Relaxed structures: BiSb3Se6

In BiSb3Se6, every Se atom was replaced by S or Te. Each began in the structure of BiSb3Se6, and the atoms and the lattice relaxed within its symmetry.

BiSb3S6 (R3m), relaxed in PBE+D3 (CP2K):
{"group": "R3m", "cell": {"a": 3.958, "c": 55.033}, "sites": [["Bi", "3a", 0, 0, 0.2], ["S", "3a", 0, 0, 0.0002], ["S", "3a", 0, 0, 0.1067], ["S", "3a", 0, 0, 0.3924], ["S", "3a", 0, 0, 0.4987], ["S", "3a", 0, 0, 0.6081], ["S", "3a", 0, 0, 0.8942], ["Sb", "3a", 0, 0, 0.3008], ["Sb", "3a", 0, 0, 0.6996], ["Sb", "3a", 0, 0, 0.7994]]}

BiSb3Te6 (R3m), relaxed in PBE+D3 (CP2K):
{"group": "R3m", "cell": {"a": 4.376, "c": 60.545}, "sites": [["Bi", "3a", 0, 0, 0.1995], ["Sb", "3a", 0, 0, 0.3013], ["Sb", "3a", 0, 0, 0.6995], ["Sb", "3a", 0, 0, 0.7996], ["Te", "3a", 0, 0, 0.0004], ["Te", "3a", 0, 0, 0.105], ["Te", "3a", 0, 0, 0.3941], ["Te", "3a", 0, 0, 0.4987], ["Te", "3a", 0, 0, 0.6066], ["Te", "3a", 0, 0, 0.8953]]}

BiSb3S6 (R3m), held on the lattice of BiSb3Se6, relaxed in PBE+D3(BJ) (VASP):
{"group": "R3m", "cell": {"a": 4.054, "c": 56.282}, "sites": [["Bi", "3a", 0, 0, 0.8017], ["S", "3a", 0, 0, 0.1094], ["S", "3a", 0, 0, 0.3883], ["S", "3a", 0, 0, 0.5015], ["S", "3a", 0, 0, 0.6108], ["S", "3a", 0, 0, 0.8902], ["S", "3a", 0, 0, 0.9995], ["Sb", "3a", 0, 0, 0.1994], ["Sb", "3a", 0, 0, 0.3018], ["Sb", "3a", 0, 0, 0.6974]]}

BiSb3S6 (R3m), held on the lattice of BiSb3Se6, relaxed in PBE+D3 (CP2K):
{"group": "R3m", "cell": {"a": 4.106, "c": 56.942}, "sites": [["Bi", "3a", 0, 0, 0.8017], ["S", "3a", 0, 0, 0.1096], ["S", "3a", 0, 0, 0.3884], ["S", "3a", 0, 0, 0.5013], ["S", "3a", 0, 0, 0.6109], ["S", "3a", 0, 0, 0.8899], ["S", "3a", 0, 0, 0.9996], ["Sb", "3a", 0, 0, 0.1992], ["Sb", "3a", 0, 0, 0.3018], ["Sb", "3a", 0, 0, 0.6976]]}
